Relaxed structures: InGa3P3Sb

In InGa3P3Sb, every Sb atom was replaced by As or Bi. Each began in the structure of InGa3P3Sb, and the atoms and the lattice relaxed within its symmetry.

InGa3P3Sb (R3m), relaxed in r2SCAN:
{"group": "R3m", "cell": {"a": 4.055, "c": 39.909}, "sites": [["Ga", "3a", 0, 0, 0.0059], ["Ga", "3a", 0, 0, 0.2472], ["Ga", "3a", 0, 0, 0.7494], ["In", "3a", 0, 0, 0.4983], ["P", "3a", 0, 0, 0.0648], ["P", "3a", 0, 0, 0.5625], ["P", "3a", 0, 0, 0.8085], ["Sb", "3a", 0, 0, 0.3135]]}

InGa3P3Sb (R3m), relaxed in PBEsol:
{"group": "R3m", "cell": {"a": 4.041, "c": 39.784}, "sites": [["Ga", "3a", 0, 0, 0.006], ["Ga", "3a", 0, 0, 0.247], ["Ga", "3a", 0, 0, 0.7494], ["In", "3a", 0, 0, 0.4984], ["P", "3a", 0, 0, 0.0649], ["P", "3a", 0, 0, 0.5625], ["P", "3a", 0, 0, 0.8086], ["Sb", "3a", 0, 0, 0.3133]]}

InGa3P3Sb (R3m), relaxed in r2SCAN+SOC:
{"group": "R3m", "cell": {"a": 4.055, "c": 39.907}, "sites": [["Ga", "3a", 0, 0, 0.0059], ["Ga", "3a", 0, 0, 0.2472], ["Ga", "3a", 0, 0, 0.7494], ["In", "3a", 0, 0, 0.4983], ["P", "3a", 0, 0, 0.0648], ["P", "3a", 0, 0, 0.5625], ["P", "3a", 0, 0, 0.8085], ["Sb", "3a", 0, 0, 0.3134]]}

InGa3P3As (R3m), relaxed in HISS:
{"group": "R3m", "cell": {"a": 3.95, "c": 38.837}, "sites": [["As", "3a", 0, 0, 0.6863], ["Ga", "3a", 0, 0, 0.2519], ["Ga", "3a", 0, 0, 0.7492], ["Ga", "3a", 0, 0, 0.9982], ["In", "3a", 0, 0, 0.5002], ["P", "3a", 0, 0, 0.1916], ["P", "3a", 0, 0, 0.4349], ["P", "3a", 0, 0, 0.9377]]}

InGa3P3Bi (R3m), relaxed in r2SCAN:
{"group": "R3m", "cell": {"a": 4.086, "c": 40.376}, "sites": [["Bi", "3a", 0, 0, 0.3129], ["Ga", "3a", 0, 0, 0.008], ["Ga", "3a", 0, 0, 0.2452], ["Ga", "3a", 0, 0, 0.7501], ["In", "3a", 0, 0, 0.4977], ["P", "3a", 0, 0, 0.066], ["P", "3a", 0, 0, 0.5613], ["P", "3a", 0, 0, 0.8087]]}

InGa3P3Bi (R3m), relaxed in PBEsol:
{"group": "R3m", "cell": {"a": 4.065, "c": 40.402}, "sites": [["Bi", "3a", 0, 0, 0.6876], ["Ga", "3a", 0, 0, 0.2496], ["Ga", "3a", 0, 0, 0.7555], ["Ga", "3a", 0, 0, 0.9915], ["In", "3a", 0, 0, 0.5022], ["P", "3a", 0, 0, 0.1912], ["P", "3a", 0, 0, 0.4389], ["P", "3a", 0, 0, 0.9336]]}

InGa3P3Bi (R3m), relaxed in r2SCAN+SOC:
{"group": "R3m", "cell": {"a": 4.084, "c": 40.444}, "sites": [["Bi", "3a", 0, 0, 0.3128], ["Ga", "3a", 0, 0, 0.0082], ["Ga", "3a", 0, 0, 0.245], ["Ga", "3a", 0, 0, 0.7503], ["In", "3a", 0, 0, 0.4977], ["P", "3a", 0, 0, 0.0661], ["P", "3a", 0, 0, 0.5613], ["P", "3a", 0, 0, 0.8087]]}

InGa3P3Bi (R3m), relaxed in HISS:
{"group": "R3m", "cell": {"a": 4.061, "c": 40.071}, "sites": [["Bi", "3a", 0, 0, 0.687], ["Ga", "3a", 0, 0, 0.2499], ["Ga", "3a", 0, 0, 0.7544], ["Ga", "3a", 0, 0, 0.9925], ["In", "3a", 0, 0, 0.5022], ["P", "3a", 0, 0, 0.1911], ["P", "3a", 0, 0, 0.4387], ["P", "3a", 0, 0, 0.9342]]}

InGa3P3Bi (R3m), relaxed in HSE06:
{"group": "R3m", "cell": {"a": 4.09, "c": 40.37}, "sites": [["Bi", "3a", 0, 0, 0.6871], ["Ga", "3a", 0, 0, 0.2498], ["Ga", "3a", 0, 0, 0.7546], ["Ga", "3a", 0, 0, 0.9924], ["In", "3a", 0, 0, 0.5022], ["P", "3a", 0, 0, 0.1911], ["P", "3a", 0, 0, 0.4387], ["P", "3a", 0, 0, 0.934]]}

InGa3P3As (R3m), held on the lattice of InGa3P3Sb, relaxed in r2SCAN:
{"group": "R3m", "cell": {"a": 4.056, "c": 39.91}, "sites": [["As", "3a", 0, 0, 0.3138], ["Ga", "3a", 0, 0, 0.0019], ["Ga", "3a", 0, 0, 0.251], ["Ga", "3a", 0, 0, 0.7482], ["In", "3a", 0, 0, 0.4995], ["P", "3a", 0, 0, 0.0623], ["P", "3a", 0, 0, 0.565], ["P", "3a", 0, 0, 0.8084]]}

InGa3P3As (R3m), held on the lattice of InGa3P3Sb, relaxed in PBEsol:
{"group": "R3m", "cell": {"a": 4.041, "c": 39.783}, "sites": [["As", "3a", 0, 0, 0.3137], ["Ga", "3a", 0, 0, 0.0019], ["Ga", "3a", 0, 0, 0.2508], ["Ga", "3a", 0, 0, 0.7482], ["In", "3a", 0, 0, 0.4996], ["P", "3a", 0, 0, 0.0624], ["P", "3a", 0, 0, 0.5649], ["P", "3a", 0, 0, 0.8085]]}

InGa3P3As (R3m), held on the lattice of InGa3P3Sb, relaxed in HISS:
{"group": "R3m", "cell": {"a": 4.032, "c": 39.674}, "sites": [["As", "3a", 0, 0, 0.6863], ["Ga", "3a", 0, 0, 0.2517], ["Ga", "3a", 0, 0, 0.7491], ["Ga", "3a", 0, 0, 0.9981], ["In", "3a", 0, 0, 0.5005], ["P", "3a", 0, 0, 0.1914], ["P", "3a", 0, 0, 0.4352], ["P", "3a", 0, 0, 0.9377]]}

InGa3P3As (R3m), held on the lattice of InGa3P3Sb, relaxed in HSE06:
{"group": "R3m", "cell": {"a": 4.06, "c": 39.934}, "sites": [["As", "3a", 0, 0, 0.3137], ["Ga", "3a", 0, 0, 0.0019], ["Ga", "3a", 0, 0, 0.2508], ["Ga", "3a", 0, 0, 0.7483], ["In", "3a", 0, 0, 0.4995], ["P", "3a", 0, 0, 0.0624], ["P", "3a", 0, 0, 0.5648], ["P", "3a", 0, 0, 0.8086]]}
